Li2AgCd (F-43m)

The starting structure is that of LiAg (I4_1/amd), with half of the Ag replaced by Cd in one ordered arrangement.

Method
GPAW relaxed the cell in PBEsol, with GPAW's PBE PAW data sets, plane waves to 550 eV, Gaussian smearing of 0.1 eV. A copy was also relaxed with the machine-learned potential PET-OMAD-S.

Computing times, on virtual CPUs of a shared server
Method | k-points | One run
PBEsol (GPAW) | 11×11×11 | 31 s on 2 CPUs
PET-OMAD-S | n/a | under 1 s on 1 CPU
One run is the wall time to compute the 4-atom cell from scratch, at fixed geometry with those k-points, plus any analysis of its bands, orbitals and charges, which differs between methods.

The density of states is a broadened average over interpolated bands, and can be 20% or more from the value at the Fermi level itself. The Fermi velocity is from interpolated bands, which at times puts it 10 to 20% too low.

Structure
The crystal is cubic (F-43m). Its primitive cell in POSCAR format:
Li2AgCd
1.0
-2.2851 2.2851 3.2316
2.2851 -2.2851 3.2316
2.2851 2.2851 -3.2316
Li Ag Cd
2 1 1
Direct
0.25 0.75 0.5
0.5 0.5 0
0 0 0
0.75 0.25 0.5

Properties
Property | PBEsol | PET-OMAD-S
Formation energy (eV/atom) | −0.230 | −0.235
Volume per atom (Å³) | 16.87 | 16.93
Bulk modulus (GPa) | 49 | 48
Density of states at E_F (states/eV per atom) | 0.36 | n/a
Shear modulus (GPa) | 13 | 12
Highest phonon at Γ (cm⁻¹) | 357 | 348
Mean Fermi velocity (10⁵ m/s) | 9.4 | n/a

It has no band gap in PBEsol. Local-orbital revPBE in the program SIESTA has no result, as it relaxes the parent to another structure.

Stability
At 0 K, PBEsol finds no imaginary vibration at the zone centre.